Monoclinic RbNbP2O8 from first principles

This crystal was derived from RbTaP2O8 (C2/m) by replacing Ta by Nb.

Structure relaxed by HSE06 in the program VASP. Also run on that structure: SCAN (GPAW). Relaxed separately: r2SCAN (VASP) and the machine-learned potential PET-OMAD-S.

Computing times, on virtual CPUs of a shared Intel Xeon server
Method | k-points | One run
HSE06 (VASP) | 3×3×2 | not given
r2SCAN (VASP) | 5×5×3 | not given
SCAN (GPAW) | 5×5×3 | 7.5 min on 8 CPUs
r2SCAN0 (VASP) | 3×3×2 | not given
HSE06+BSE (VASP) | 6×6×3 | not given
PET-OMAD-S | n/a | under 1 s on 1 CPU
One run is the wall time to compute the 12-atom cell from scratch, at fixed geometry with those k-points, plus any analysis of its bands, orbitals and charges, which differs between methods. Semilocal runs correct the energies, forces and stresses of HSE06 (VASP) for a coarse k-mesh, and a single run's time leaves them out. The time of a method with +BSE in its name includes its semilocal bands and screening, but not the run whose gap it borrows.

The formation energy's elemental references include orthorhombic P. The HSE06 k-mesh is coarse, which can put its gap about 0.05 eV off.

{"space_group": "C2/m (No. 12)", "abc_angstrom": [8.768, 5.22, 8.572], "angles": [90, 92.28, 90], "sites": [["O", "4i", 0.2037, 0, 0.5928], ["O", "4i", 0.6799, 0, 0.1322], ["O", "8j", 0.0571, 0.2634, 0.3502], ["P", "4i", 0.6495, 0, 0.2996], ["Rb", "2a", 0, 0, 0], ["Nb", "2c", 0, 0, 0.5]]}

Nb has 6 O at 1.93 to 1.96 Å; P has 4 O at 1.47 to 1.55 Å.

At 0 K, PBEsol in the program VASP finds it unstable against strain, though PBEsol in the program GPAW finds no imaginary vibration at the zone centre.

Property | Method and value
Band gap (eV) | HSE06 gives 4.31, r2SCAN gives 3.13, SCAN gives 3.30
Formation energy (eV/atom) | HSE06 gives −2.588, r2SCAN gives −2.663
Volume per atom (Å³) | HSE06 gives 16.33, r2SCAN gives 15.78, PET-OMAD-S gives 16.13
Highest TO phonon at Γ (cm⁻¹) | PET-OMAD-S gives 1243

In HSE06 the gap is indirect; the conduction edge is mainly Nb d. M11-L in the program VASP has no result, as it failed a test of convergence. Excitons were added by the Bethe-Salpeter equation (HSE06+BSE, in VASP), on PBEsol bands moved rigidly to the gap of HSE06. In tests, such excitons' binding energies lay up to 35% above those of published calculations. The ions are held still. In a polar crystal their screening weakens the real binding, at times severalfold if it is well under 1 eV. The equation's k-mesh and limited bands can put its refractive index 5% off, or 10% near the absorption edge. HSE06's gap is often 1 to 3 eV too narrow in a wide-gap crystal, and about 1 eV in a thin film, which puts the excitons too low by as much, and an index up to 15% too high. In HSE06+BSE, the lowest direct exciton's binding energy is 1.21 eV, the lowest bright exciton's energy is 3.54 eV and the mean refractive index at 589 nm is 1.87. The binding energy counts from the smallest direct gap, and that exciton is dark or weak.